Relaxed structures: BaHfP2O8

A uniaxial stress strained BaHfP2O8 along [001]. Positive strain is tensile. The atoms and the rest of the lattice relaxed, so that the only stress is the imposed one.

BaHfP2O8 (C2/m), -1.5% uniaxial strain along [001], relaxed in r2SCAN:
{"group": "C2/m", "cell": {"a": 8.589, "b": 5.331, "c": 7.772, "beta": 93.26}, "sites": [["Ba", "2a", 0, 0, 0], ["Hf", "2c", 0, 0, 0.5], ["O", "4i", 0.1864, 0.5, 0.0953], ["O", "4i", 0.2266, 0, 0.5851], ["O", "8j", 0.0367, 0.2646, 0.3105], ["P", "4i", 0.1374, 0.5, 0.2786]]}

BaHfP2O8 (C2/m), -1.5% uniaxial strain along [001], relaxed in PBEsol:
{"group": "C2/m", "cell": {"a": 8.602, "b": 5.328, "c": 7.713, "beta": 92.93}, "sites": [["Ba", "2a", 0, 0, 0], ["Hf", "2c", 0, 0, 0.5], ["O", "4i", 0.1883, 0.5, 0.0902], ["O", "4i", 0.2251, 0, 0.5864], ["O", "8j", 0.0377, 0.2634, 0.3088], ["P", "4i", 0.139, 0.5, 0.276]]}

BaHfP2O8 (C2/m), -0.75% uniaxial strain along [001], relaxed in r2SCAN:
{"group": "C2/m", "cell": {"a": 8.567, "b": 5.322, "c": 7.832, "beta": 93.37}, "sites": [["Ba", "2a", 0, 0, 0], ["Hf", "2c", 0, 0, 0.5], ["O", "4i", 0.1867, 0.5, 0.0981], ["O", "4i", 0.2275, 0, 0.5839], ["O", "8j", 0.0358, 0.2642, 0.3108], ["P", "4i", 0.1369, 0.5, 0.2798]]}

BaHfP2O8 (C2/m), -0.75% uniaxial strain along [001], relaxed in PBEsol:
{"group": "C2/m", "cell": {"a": 8.578, "b": 5.318, "c": 7.771, "beta": 93.06}, "sites": [["Ba", "2a", 0, 0, 0], ["Hf", "2c", 0, 0, 0.5], ["O", "4i", 0.1885, 0.5, 0.0931], ["O", "4i", 0.226, 0, 0.585], ["O", "8j", 0.0367, 0.2629, 0.309], ["P", "4i", 0.1383, 0.5, 0.2772]]}

BaHfP2O8 (C2/m), +0.75% uniaxial strain along [001], relaxed in r2SCAN:
{"group": "C2/m", "cell": {"a": 8.531, "b": 5.303, "c": 7.95, "beta": 93.51}, "sites": [["Ba", "2a", 0, 0, 0], ["Hf", "2c", 0, 0, 0.5], ["O", "4i", 0.1872, 0.5, 0.1032], ["O", "4i", 0.2287, 0, 0.5822], ["O", "8j", 0.0345, 0.2632, 0.3114], ["P", "4i", 0.1361, 0.5, 0.2819]]}

BaHfP2O8 (C2/m), +0.75% uniaxial strain along [001], relaxed in PBEsol:
{"group": "C2/m", "cell": {"a": 8.539, "b": 5.299, "c": 7.889, "beta": 93.22}, "sites": [["Ba", "2a", 0, 0, 0], ["Hf", "2c", 0, 0, 0.5], ["O", "4i", 0.1892, 0.5, 0.0985], ["O", "4i", 0.2274, 0, 0.5829], ["O", "8j", 0.0352, 0.2619, 0.3096], ["P", "4i", 0.1375, 0.5, 0.2795]]}

BaHfP2O8 (C2/m), +1.5% uniaxial strain along [001], relaxed in r2SCAN:
{"group": "C2/m", "cell": {"a": 8.517, "b": 5.294, "c": 8.009, "beta": 93.54}, "sites": [["Ba", "2a", 0, 0, 0], ["Hf", "2c", 0, 0, 0.5], ["O", "4i", 0.1875, 0.5, 0.1055], ["O", "4i", 0.229, 0, 0.5817], ["O", "8j", 0.0341, 0.2627, 0.3118], ["P", "4i", 0.1359, 0.5, 0.2829]]}

BaHfP2O8 (C2/m), +1.5% uniaxial strain along [001], relaxed in PBEsol:
{"group": "C2/m", "cell": {"a": 8.524, "b": 5.289, "c": 7.948, "beta": 93.25}, "sites": [["Ba", "2a", 0, 0, 0], ["Hf", "2c", 0, 0, 0.5], ["O", "4i", 0.1895, 0.5, 0.1009], ["O", "4i", 0.2279, 0, 0.5823], ["O", "8j", 0.0348, 0.2614, 0.3099], ["P", "4i", 0.1372, 0.5, 0.2805]]}

BaHfP2O8 (C2/m), +1.5% uniaxial strain along [001], other dimensions held, relaxed in r2SCAN:
{"group": "C2/m", "cell": {"a": 8.548, "b": 5.312, "c": 8.009, "beta": 93.5}, "sites": [["Ba", "2a", 0, 0, 0], ["Hf", "2c", 0, 0, 0.5], ["O", "4i", 0.1872, 0.5, 0.1053], ["O", "4i", 0.2279, 0, 0.5827], ["O", "8j", 0.0354, 0.2632, 0.3126], ["P", "4i", 0.1365, 0.5, 0.283]]}

BaHfP2O8 (C2/m), +1.5% uniaxial strain along [001], other dimensions held, relaxed in PBEsol:
{"group": "C2/m", "cell": {"a": 8.558, "b": 5.308, "c": 7.948, "beta": 93.2}, "sites": [["Ba", "2a", 0, 0, 0], ["Hf", "2c", 0, 0, 0.5], ["O", "4i", 0.1892, 0.5, 0.1006], ["O", "4i", 0.2266, 0, 0.5835], ["O", "8j", 0.0362, 0.2619, 0.3108], ["P", "4i", 0.1379, 0.5, 0.2806]]}
